Computed properties of Pr2CuS4 (I4/mmm)

This crystal was built from Ce2CuS4 (Fmmm; itself made from La2CuO4 by substitution) by replacing Ce by Pr.

VASP relaxed the cell in PBEsol, with PBE PAW potentials (S, Cu, Pr), a 500 eV cutoff, Gaussian smearing of 0.1 eV. A copy was also relaxed with the machine-learned potential SevenNet-0.

Computing times, on virtual CPUs of a shared server
Method | k-points | One run
PBEsol (VASP) | 8×8×8 | 5.1 min on 4 CPUs
SevenNet-0 | n/a | under 1 s on 1 CPU
One run is the wall time to compute the 7-atom cell from scratch, at fixed geometry with those k-points, plus any analysis of its bands, orbitals and charges, which differs between methods.

A machine-learned potential finds that this structure, once disturbed, distorts and gains at least 38 meV per atom. The density of states is a broadened average over interpolated bands, and can be 20% or more from the value at the Fermi level itself. The formation energy's elemental references include the S8 molecule. PBEsol: Without U the 4f levels lie too near the Fermi level. The spins were started parallel, and another order may lie lower.

Property | PBEsol | SevenNet-0
Formation energy (eV/atom) | −1.452 | −1.435
Spin moment per atom (μB) | 0.54 | n/a
Volume per atom (Å³) | 20.14 | 21.54
Bulk modulus (GPa) | n/a | 92
Density of states at E_F (states/eV per atom) | 2.35 | n/a

It has no band gap in PBEsol, and the states at the Fermi level are mainly Pr f.

At 0 K, SevenNet-0 finds it unstable, with imaginary vibration at the zone centre (down to 82i cm⁻¹).

{"space_group": "I4/mmm (No. 139)", "abc_angstrom": [4.347, 4.347, 14.918], "angles": [90, 90, 90], "sites": [["S", "4c", 0, 0.5, 0], ["S", "4e", 0, 0, 0.182], ["Cu", "2a", 0, 0, 0], ["Pr", "4e", 0, 0, 0.3653]]}